Crystal record: Rh2CdZn3 (Cmmm)

This crystal was derived from Rh2AgZn3 (Cmmm) by replacing Ag by Cd.

How was it computed?
r2SCAN: meta-GGA DFT (our DFT code), gave the structure
HSE06: hybrid DFT (our DFT code), relaxed for itself
PBEsol: plane-wave DFT (our DFT code), relaxed for itself
RPA@r2SCAN: random-phase approximation (VASP), at the r2SCAN geometry

Computing times, on virtual CPUs of a shared AMD EPYC server
Method | k-points | One run
r2SCAN (our DFT code) | 10×10×13 | 90 s on 1 CPU
PBEsol (our DFT code) | 10×10×13 | 62 s on 1 CPU
revTPSS (VASP) | 10×10×13 | not given
HSE06 (our DFT code) | 8×8×11 | 87 s on 8 CPUs
RPA@r2SCAN (VASP) | n/a | not given
One run is the wall time to compute the 6-atom cell from scratch, at fixed geometry with those k-points, plus any analysis of its bands, orbitals and charges, which differs between methods. The RPA's time for a cell covers about twenty starts of its program, on the primitive cell and several k-meshes, which count as one run.

The RPA's numerical error is about 5 meV per atom in a crystal with a clear gap and 15 in one without, or at times three times that, so it doesn't resolve smaller differences. HSE06 tends to make a metal's bands too wide and its moments too large, so a GGA is often nearer to measurement. The density of states is a broadened average over interpolated bands, and can be 20% or more from the value at the Fermi level itself.

Where are the atoms?
The crystal is orthorhombic (Cmmm). Its primitive cell in POSCAR format:
Rh2CdZn3
1.0
2.0351 -6.0755 0
2.0351 6.0755 0
0 0 3.5019
Zn Rh Cd
3 2 1
Direct
0.5 0.5 0.5
0.8182 0.1818 0.5
0.1818 0.8182 0.5
0.6583 0.3417 0
0.3417 0.6583 0
0 0 0

What does the calculation predict?
Property | Method and value
Formation energy (eV/atom) | r2SCAN gives −0.315, HSE06 gives −0.399, PBEsol gives −0.280, RPA@r2SCAN gives −0.326
Volume per atom (Å³) | r2SCAN gives 14.43, HSE06 gives 14.65, PBEsol gives 14.20
Bulk modulus (GPa) | PBEsol gives 152
Density of states at E_F (states/eV per atom) | r2SCAN gives 0.31, HSE06 gives 0.25, PBEsol gives 0.32
Shear modulus (GPa) | PBEsol gives 59
Debye temperature from elasticity (K) | PBEsol gives 335
Highest phonon at Γ (cm⁻¹) | r2SCAN gives 218, HSE06 gives 216, PBEsol gives 220

It has no band gap in r2SCAN. It has none in HSE06 either. The machine-learned potential SevenNet-l3i5 disagrees on the shear modulus, giving 30 GPa.

What is known of its stability?
At 0 K, r2SCAN finds no imaginary vibration at the zone centre.